Computed properties of Al6TaMn2 (C2/m)

Al6TaMn2 was built from Ti6TaMn2 (C2/m) by replacing Ti by Al.

Method
We optimised the atoms and lattice with plane-wave r2SCAN in VASP, keeping the symmetry. For comparison we relaxed it with PBEsol (VASP).

Computing times, on virtual CPUs of a shared Intel Xeon server
Method | k-points | One run
r2SCAN (VASP) | 12×12×4 | not given
r2SCAN (GPAW) | 12×12×4 | 6.8 min on 8 CPUs
PBEsol (VASP) | 12×12×4 | not given
SCAN+rVV10 (VASP) | 12×12×4 | not given
One run is the wall time to compute the 9-atom cell from scratch, at fixed geometry with those k-points, plus any analysis of its bands, orbitals and charges, which differs between methods.

The properties listed below are for a state with no moment on Mn. The formation energy's elemental references include antiferromagnetic fcc Mn. The density of states is a broadened average over interpolated bands, and can be 20% or more from the value at the Fermi level itself.

Structure
{"space_group": "C2/m (No. 12)", "abc_angstrom": [9.612, 3.13, 8.817], "angles": [90, 107.61, 90], "sites": [["Al", "4i", 0.0062, 0, 0.3287], ["Al", "4i", 0.3168, 0, 0.119], ["Al", "4i", 0.3261, 0, 0.4366], ["Mn", "4i", 0.6635, 0, 0.2306], ["Ta", "2a", 0, 0, 0]]}

Properties
Formation energy (eV/atom): r2SCAN gives −0.064, PBEsol gives −0.124
Volume per atom (Å³): r2SCAN gives 14.05, PBEsol gives 14.06
Density of states within 0.4 eV of E_F (states/eV per atom): r2SCAN gives 0.45, PBEsol gives 0.57

It has no band gap in r2SCAN, and the states at the Fermi level are mainly Mn d. The machine-learned potential SevenNet-0 has no result, as it relaxes the crystal to another structure.